Relaxed structures: ZrTaNbN

In ZrTaNbN, a fraction x of the Ta atoms was replaced by V. Every composition used one cell of 16 atoms with 4 of these sites, and the atoms and the lattice relaxed.

ZrTaNbN (P4mm), relaxed in r2SCAN (VASP):
{"group": "P4mm", "cell": {"a": 3.319, "c": 11.192}, "sites": [["N", "1a", 0, 0, 0.9015], ["N", "1b", 0.5, 0.5, 0.0999], ["Nb", "1a", 0, 0, 0.4248], ["Nb", "1a", 0, 0, 0.7122], ["Ta", "1b", 0.5, 0.5, 0.2883], ["Ta", "1b", 0.5, 0.5, 0.572], ["Zr", "1a", 0, 0, 0.0994], ["Zr", "1b", 0.5, 0.5, 0.9018]]}

ZrTaNbN (P4mm), relaxed in PBEsol (Quantum ESPRESSO):
{"group": "P4mm", "cell": {"a": 3.281, "c": 11.15}, "sites": [["N", "1a", 0, 0, 0.9011], ["N", "1b", 0.5, 0.5, 0.1], ["Nb", "1a", 0, 0, 0.4256], ["Nb", "1a", 0, 0, 0.7127], ["Ta", "1b", 0.5, 0.5, 0.2877], ["Ta", "1b", 0.5, 0.5, 0.5718], ["Zr", "1a", 0, 0, 0.0984], ["Zr", "1b", 0.5, 0.5, 0.9027]]}

Zr4Ta3Nb4VN4 (I4mm), relaxed in PBEsol (Quantum ESPRESSO):
{"group": "I4mm", "cell": {"a": 4.614, "c": 22.153}, "sites": [["N", "2a", 0, 0, 0.2999], ["N", "2a", 0, 0, 0.8002], ["N", "4b", 0, 0.5, 0.1994], ["Nb", "4b", 0, 0.5, 0.1044], ["Nb", "4b", 0, 0.5, 0.465], ["Ta", "2a", 0, 0, 0.3943], ["Ta", "2a", 0, 0, 0.5369], ["Ta", "2a", 0, 0, 0.8955], ["V", "2a", 0, 0, 0.0354], ["Zr", "2a", 0, 0, 0.201], ["Zr", "2a", 0, 0, 0.7004], ["Zr", "4b", 0, 0.5, 0.2994]]}

Zr2TaNb2VN2 (I4mm), relaxed in PBEsol (Quantum ESPRESSO):
{"group": "I4mm", "cell": {"a": 4.603, "c": 21.838}, "sites": [["N", "2a", 0, 0, 0.3037], ["N", "2a", 0, 0, 0.8008], ["N", "4b", 0, 0.5, 0.2002], ["Nb", "4b", 0, 0.5, 0.1035], ["Nb", "4b", 0, 0.5, 0.4616], ["Ta", "2a", 0, 0, 0.5352], ["Ta", "2a", 0, 0, 0.8963], ["V", "2a", 0, 0, 0.034], ["V", "2a", 0, 0, 0.3936], ["Zr", "2a", 0, 0, 0.2017], ["Zr", "2a", 0, 0, 0.7005], ["Zr", "4b", 0, 0.5, 0.3017]]}

Zr4TaNb4V3N4 (I4mm), relaxed in PBEsol (Quantum ESPRESSO):
{"group": "I4mm", "cell": {"a": 4.586, "c": 21.526}, "sites": [["N", "2a", 0, 0, 0.3043], ["N", "2a", 0, 0, 0.8047], ["N", "4b", 0, 0.5, 0.2012], ["Nb", "4b", 0, 0.5, 0.1025], ["Nb", "4b", 0, 0.5, 0.458], ["Ta", "2a", 0, 0, 0.5339], ["V", "2a", 0, 0, 0.0325], ["V", "2a", 0, 0, 0.3944], ["V", "2a", 0, 0, 0.8958], ["Zr", "2a", 0, 0, 0.2018], ["Zr", "2a", 0, 0, 0.7012], ["Zr", "4b", 0, 0.5, 0.3041]]}

ZrNbVN (P4mm), relaxed in r2SCAN (VASP):
{"group": "P4mm", "cell": {"a": 3.263, "c": 10.69}, "sites": [["N", "1a", 0, 0, 0.9001], ["N", "1b", 0.5, 0.5, 0.109], ["Nb", "1a", 0, 0, 0.4196], ["Nb", "1a", 0, 0, 0.6992], ["V", "1b", 0.5, 0.5, 0.2933], ["V", "1b", 0.5, 0.5, 0.5688], ["Zr", "1a", 0, 0, 0.1102], ["Zr", "1b", 0.5, 0.5, 0.8998]]}

ZrNbVN (P4mm), relaxed in PBEsol (Quantum ESPRESSO):
{"group": "P4mm", "cell": {"a": 3.228, "c": 10.637}, "sites": [["N", "1a", 0, 0, 0.8996], ["N", "1b", 0.5, 0.5, 0.1095], ["Nb", "1a", 0, 0, 0.4199], ["Nb", "1a", 0, 0, 0.6998], ["V", "1b", 0.5, 0.5, 0.2931], ["V", "1b", 0.5, 0.5, 0.5682], ["Zr", "1a", 0, 0, 0.109], ["Zr", "1b", 0.5, 0.5, 0.9009]]}
